Relaxed structures: BaMg2S3

In BaMg2S3, every Mg atom was replaced by Ca or Sr. Each began in the structure of BaMg2S3, and the atoms and the lattice relaxed within its symmetry.

BaMg2S3 (Immm), relaxed in BLYP (SIESTA):
{"group": "Immm", "cell": {"a": 4.2, "b": 5.317, "c": 13.336}, "sites": [["Ba", "2a", 0, 0, 0], ["Mg", "4i", 0, 0, 0.3099], ["S", "2c", 0, 0, 0.5], ["S", "4j", 0, 0.5, 0.3007]]}

BaCa2S3 (Immm), unstable to distortion according to a learned potential, relaxed in BLYP (SIESTA):
{"group": "Immm", "cell": {"a": 4.298, "b": 5.622, "c": 14.472}, "sites": [["Ba", "2a", 0, 0, 0], ["Ca", "4i", 0, 0, 0.3106], ["S", "2c", 0, 0, 0.5], ["S", "4j", 0, 0.5, 0.3152]]}

BaSr2S3 (Immm), unstable to distortion according to a learned potential, relaxed in BLYP (SIESTA):
{"group": "Immm", "cell": {"a": 4.373, "b": 5.943, "c": 15.114}, "sites": [["Ba", "2a", 0, 0, 0], ["S", "2c", 0, 0, 0.5], ["S", "4j", 0, 0.5, 0.3235], ["Sr", "4i", 0, 0, 0.3113]]}
